Orthorhombic Ga2AlP2As from first principles

The starting structure is that of GaP (F-43m), with 1/3 of the P replaced by As and 1/3 of the Ga replaced by Al in one ordered arrangement.

Method
We optimised the atoms and lattice with plane-wave r2SCAN in VASP, keeping the symmetry. We then ran the hybrid HSE06 (VASP) on the result. For comparison we relaxed it with PBEsol (VASP).

Computing times, on virtual CPUs of a shared Intel Xeon server
Method | k-points | One run
r2SCAN (VASP) | 8×8×2 | 4.4 min on 2 CPUs
PBEsol (VASP) | 8×8×2 | 2.6 min on 2 CPUs
TM (VASP) | 8×8×2 | 2.9 min on 4 CPUs
r2SCAN50 (VASP) | 5×5×1 | 3.3 min on 16 CPUs
HSE06 (VASP) | 5×5×1 | 4.9 min on 16 CPUs
One run is the wall time to compute the 12-atom cell from scratch, at fixed geometry with those k-points, plus any analysis of its bands, orbitals and charges, which differs between methods.

The formation energy's elemental references include orthorhombic P.

Structure
The crystal is orthorhombic (Pmm2). Its primitive cell in extended XYZ format, in Å:
12
Lattice="3.9093 0 0 0 3.9097 0 0 0 16.5766" pbc="T T T"
Al 0 0 16.543
Al 1.955 1.955 8.259
P 0 1.955 6.91
P 0 1.955 12.497
P 1.955 0 15.198
P 0 1.955 1.313
Ga 1.955 1.955 2.665
Ga 0 0 5.555
Ga 0 0 11.151
Ga 1.955 1.955 13.845
As 1.955 0 4.11
As 1.955 0 9.703

Properties
Property | r2SCAN | HSE06 | PBEsol
Band gap (eV) | 1.62 | 1.99 | 1.20
Formation energy (eV/atom) | −0.563 | n/a | −0.418
Volume per atom (Å³) | 21.11 | n/a | 21.03
Harmonic-mean electron mass (m_e) | 0.327 | n/a | 0.320
Harmonic-mean hole mass (m_e) | 0.25 | n/a | 0.22

In r2SCAN the gap is indirect; the valence edge is mainly P p and As p. r2SCAN50 typically makes a semiconductor's gap 2.2 eV too wide. The hybrid r2SCAN50 in the program VASP disagrees on the band gap, giving 4.07 eV.

Stability
At 0 K, the machine-learned potential PET-MAD-S 1.6 finds no imaginary vibration in a supercell of 48 atoms.